Relaxed structures: NiCu

In NiCu, every Cu atom was replaced by Fe, Pd or Pt. Each began in the structure of NiCu, and the atoms and the lattice relaxed within its symmetry.

NiFe (P-6m2), spin-polarized, relaxed in r2SCAN (VASP):
{"group": "P-6m2", "cell": {"a": 2.494, "c": 4.126}, "sites": [["Fe", "1e", "2/3", "1/3", 0], ["Ni", "1b", 0, 0, 0.5]]}

NiPd (P-6m2), held on the lattice of NiCu, spin-polarized, relaxed in PBEsol (VASP):
{"group": "P-6m2", "cell": {"a": 2.467, "c": 4.097}, "sites": [["Ni", "1b", 0, 0, 0.5], ["Pd", "1e", "2/3", "1/3", 0]]}

NiPd (P-6m2), held on the lattice of NiCu, spin-polarized, relaxed in PBE (Quantum ESPRESSO):
{"group": "P-6m2", "cell": {"a": 2.506, "c": 4.164}, "sites": [["Ni", "1b", 0, 0, 0.5], ["Pd", "1e", "2/3", "1/3", 0]]}

NiPd (P-6m2), held on the lattice of NiCu, spin-polarized, relaxed in r2SCAN (VASP):
{"group": "P-6m2", "cell": {"a": 2.474, "c": 4.11}, "sites": [["Ni", "1b", 0, 0, 0.5], ["Pd", "1e", "2/3", "1/3", 0]]}
